Relaxed structures: Ti2CN

In Ti2CN, every Ti atom was replaced by V or Zr. Each began in the structure of Ti2CN, and the atoms and the lattice relaxed within its symmetry.

V2CN (R-3m), relaxed in PBEsol (VASP):
{"group": "R-3m", "cell": {"a": 2.902, "c": 14.212}, "sites": [["C", "3b", 0, 0, 0.5], ["N", "3a", 0, 0, 0], ["V", "6c", 0, 0, 0.245]]}

Zr2CN (R-3m), held on the lattice of Ti2CN, relaxed in PBEsol (VASP):
{"group": "R-3m", "cell": {"a": 3.004, "c": 14.743}, "sites": [["C", "3b", 0, 0, 0.5], ["N", "3a", 0, 0, 0], ["Zr", "6c", 0, 0, 0.2503]]}
